Computed properties of Tl3AsTe3 (R3m)

The starting structure is a calculated one, made by putting other elements into a structure from the Materials Project or the Crystallography Open Database and relaxing it with the learned potential PET-OMat.

PBEsol: plane-wave DFT (VASP), gave the structure
HSE06: hybrid DFT (VASP), at the PBEsol geometry
PET-OMAD-S: machine-learned potential, relaxed for itself
r2SCAN: meta-GGA DFT (GPAW), relaxed for itself

Computing times, on virtual CPUs of a shared Intel Xeon server
Method | k-points | One run
PBEsol (VASP) | 7×7×7 | not given
MN15-L (VASP) | 7×7×7 | not given
r2SCAN (GPAW) | 7×7×7 | 6.7 min on 8 CPUs
HSE06 (VASP) | 4×4×4 | not given
PET-OMAD-S | n/a | under 1 s on 1 CPU
One run is the wall time to compute the 7-atom cell from scratch, at fixed geometry with those k-points, plus any analysis of its bands, orbitals and charges, which differs between methods.

Spin-orbit coupling is left out of the properties listed below, though the crystal holds Te and Tl.

The crystal is trigonal (R3m). Its primitive cell in POSCAR format:
Tl3AsTe3
1.0
5.221 3.0144 2.3717
-5.221 3.0144 2.3717
0 -6.0287 2.3717
As Te Tl
1 3 3
Direct
0.6421 0.6421 0.6421
0.6022 0.2137 0.6022
0.6022 0.6022 0.2137
0.2137 0.6022 0.6022
0.1357 0.7389 0.1357
0.1357 0.1357 0.7389
0.7389 0.1357 0.1357

Tl has 1 As at 3.51 and 6 Te at 3.34 to 3.78 Å.

Property | Method and value
Band gap (eV) | PBEsol gives 0.00, HSE06 gives 0.16, r2SCAN gives 0.42
Formation energy (eV/atom) | PBEsol gives −0.131, PET-OMAD-S gives −0.139, r2SCAN gives −0.231
Volume per atom (Å³) | PBEsol gives 31.99, PET-OMAD-S gives 31.93, r2SCAN gives 34.83
Harmonic-mean electron mass (m_e) | r2SCAN gives 0.296
Highest TO phonon at Γ (cm⁻¹) | PBEsol gives 186, PET-OMAD-S gives 184

It has no band gap in PBEsol.

At 0 K, PBEsol finds it unstable, with imaginary vibration at the zone centre (down to 26i cm⁻¹).